Computed properties of Ta2V5 (I4/mmm)

This crystal was derived from Ta2Nb5 (I4/mmm) by replacing Nb by V.

How was it computed?
Structure relaxed by r2SCAN in our DFT code. Relaxed separately: the hybrid HSE06 (our DFT code), PBEsol (our DFT code) and the machine-learned potential PET-OMAD-S.

Computing times, on virtual CPUs of a shared AMD EPYC server
Method | k-points | One run
r2SCAN (our DFT code) | 10×10×10 | 53 s on 1 CPU
PBEsol (our DFT code) | 10×10×10 | 28 s on 1 CPU
r2SCAN+D3(BJ)-ATM (our DFT code) | 10×10×10 | 39 s on 1 CPU
rMS-RPBEl (VASP) | 10×10×10 | not given
HSE06 (our DFT code) | 8×8×8 | 30 s on 8 CPUs
PET-OMAD-S | n/a | under 1 s on 1 CPU
One run is the wall time to compute the 7-atom cell from scratch, at fixed geometry with those k-points, plus any analysis of its bands, orbitals and charges, which differs between methods.

HSE06 tends to make a metal's bands too wide and its moments too large, so a GGA is often nearer to measurement. The density of states is a broadened average over interpolated bands, and can be 20% or more from the value at the Fermi level itself.

Where are the atoms?
The crystal is tetragonal, I4/mmm (No. 139), with a = 3.089 Å, c = 21.608 Å. Its sites are V 2a (0, 0, 0), 4e (0, 0, 0.1314), 4e (0, 0, 0.4335); Ta 4e (0, 0, 0.2929).

What does the calculation predict?
Property | r2SCAN | HSE06 | PBEsol | PET-OMAD-S
Formation energy (eV/atom) | 0.035 | 0.019 | 0.039 | 0.031
Volume per atom (Å³) | 14.73 | 14.65 | 14.38 | 14.35
Bulk modulus (GPa) | n/a | n/a | 198 | n/a
Density of states at E_F (states/eV per atom) | 1.48 | 0.95 | 1.53 | n/a
Highest phonon at Γ (cm⁻¹) | 272 | 287 | 270 | 255

It has no band gap in r2SCAN, and the states at the Fermi level are mainly V d. It has none in HSE06 either.

What is known of its stability?
At 0 K, r2SCAN finds no imaginary vibration at the zone centre, though PET-OMAD-S finds almost no stiffness against one strain. In r2SCAN it is unstable against its elements.